Relaxed structures: TaSi5C5Sn

A uniaxial stress strained TaSi5C5Sn along [11-20]. Positive strain is tensile. The atoms and the rest of the lattice relaxed, so that the only stress is the imposed one.

TaSi5C5Sn (P3), -3% uniaxial strain along [11-20], relaxed in PBE (VASP):
12
Lattice="2.8201 5.1111 0.0057 2.822 -5.1121 0.0044 -0.0092 -0.0007 -5.1099" pbc="T T T"
Si 5.623 -0.005 -4.922
Sn 2.787 1.709 -4.937
Ta 2.788 -1.712 -3.857
C 2.813 5.097 -3.02
C 2.808 1.726 -2.741
Si 1.778 0.17 -2.408
Si 4.658 1.49 -2.399
Si 2.089 3.454 -2.403
Si 2.792 -1.704 -1.278
C 2.102 -3.444 -0.455
C 1.775 -0.178 -0.455
C 4.607 -1.501 -0.44

TaSi5C5Sn (P3), -1.5% uniaxial strain along [11-20], relaxed in PBE (VASP):
12
Lattice="2.8643 5.0739 0.0026 2.8651 -5.0744 0.0022 -0.0042 -0.0002 -5.101" pbc="T T T"
Si 5.721 -0.002 -4.918
Sn 2.848 1.694 -4.935
Ta 2.848 -1.696 -3.857
C 2.861 5.067 -3.014
C 2.858 1.703 -2.737
Si 1.789 0.165 -2.406
Si 4.718 1.485 -2.402
Si 2.117 3.426 -2.404
Si 2.851 -1.691 -1.281
C 2.131 -3.411 -0.451
C 1.793 -0.18 -0.451
C 4.68 -1.489 -0.444

TaSi5C5Sn (P3), +1.5% uniaxial strain along [11-20], relaxed in PBE (VASP):
12
Lattice="2.9512 5.0015 -0.0021 2.9527 -5.0025 -0.0021 0.0036 0 -5.0812" pbc="T T T"
Si 0.007 0.002 -4.904
Sn 2.966 1.664 -4.928
Ta 2.966 -1.662 -3.851
C 2.956 -4.997 -3
C 2.96 1.656 -2.725
Si 1.813 0.153 -2.399
Si 4.841 1.474 -2.404
Si 2.173 3.37 -2.402
Si 2.965 -1.669 -1.286
C 4.828 -1.468 -0.452
C 2.191 -3.347 -0.444
C 1.827 -0.183 -0.445

TaSi5C5Sn (P3), +3% uniaxial strain along [11-20], relaxed in PBE (VASP):
12
Lattice="2.9934 4.9665 -0.0042 2.9977 -4.9691 -0.0044 0.0073 -0.0002 -5.0703" pbc="T T T"
Si 0.014 0.004 -4.894
Sn 3.023 1.649 -4.925
Ta 3.022 -1.644 -3.848
C 3.005 -4.959 -2.993
C 3.012 1.632 -2.718
Si 1.826 0.148 -2.393
Si 4.905 1.466 -2.404
Si 2.2 3.341 -2.4
Si 3.021 -1.659 -1.29
C 4.901 -1.46 -0.455
C 2.224 -3.318 -0.441
C 1.841 -0.183 -0.441

TaSi5C5Sn (P3), +3% uniaxial strain along [11-20], other dimensions held, relaxed in PBE (VASP):
12
Lattice="2.9956 5.0374 0 2.9956 -5.0374 0 0 0 -5.0913" pbc="T T T"
Si 0.005 0.002 -4.914
Sn 3.008 1.675 -4.941
Ta 3.011 -1.671 -3.855
C 2.998 -5.031 -3
C 3.004 1.666 -2.726
Si 1.834 0.153 -2.404
Si 4.909 1.486 -2.408
Si 2.202 3.393 -2.406
Si 3.009 -1.682 -1.285
C 2.224 -3.372 -0.443
C 4.903 -1.475 -0.449
C 1.846 -0.183 -0.444
